Relaxed structures: Hf5TaC6

In Hf5TaC6, every Ta atom was replaced by V or Mo. Each began in the structure of Hf5TaC6, and the atoms and the lattice relaxed within its symmetry.

Hf5TaC6 (C2/m), relaxed in PBEsol (Quantum ESPRESSO):
{"group": "C2/m", "cell": {"a": 5.605, "b": 9.712, "c": 5.607, "beta": 109.49}, "sites": [["C", "4i", 0.2457, 0.5, 0.2534], ["C", "8j", 0.246, 0.336, 0.7461], ["Hf", "2a", 0, 0, 0], ["Hf", "4g", 0, 0.3329, 0], ["Hf", "4h", 0, 0.1664, 0.5], ["Ta", "2d", 0, 0.5, 0.5]]}

Hf5VC6 (C2/m), relaxed in PBEsol (Quantum ESPRESSO):
{"group": "C2/m", "cell": {"a": 5.557, "b": 9.629, "c": 5.557, "beta": 109.5}, "sites": [["C", "4i", 0.2427, 0.5, 0.2555], ["C", "8j", 0.2428, 0.3379, 0.7426], ["Hf", "2a", 0, 0, 0], ["Hf", "4g", 0, 0.3334, 0], ["Hf", "4h", 0, 0.1663, 0.5], ["V", "2d", 0, 0.5, 0.5]]}

Hf5MoC6 (C2/m), relaxed in PBEsol (Quantum ESPRESSO):
{"group": "C2/m", "cell": {"a": 5.576, "b": 9.66, "c": 5.581, "beta": 109.43}, "sites": [["C", "4i", 0.2452, 0.5, 0.2532], ["C", "8j", 0.2455, 0.3361, 0.7445], ["Hf", "2a", 0, 0, 0], ["Hf", "4g", 0, 0.3326, 0], ["Hf", "4h", 0, 0.1665, 0.5], ["Mo", "2d", 0, 0.5, 0.5]]}
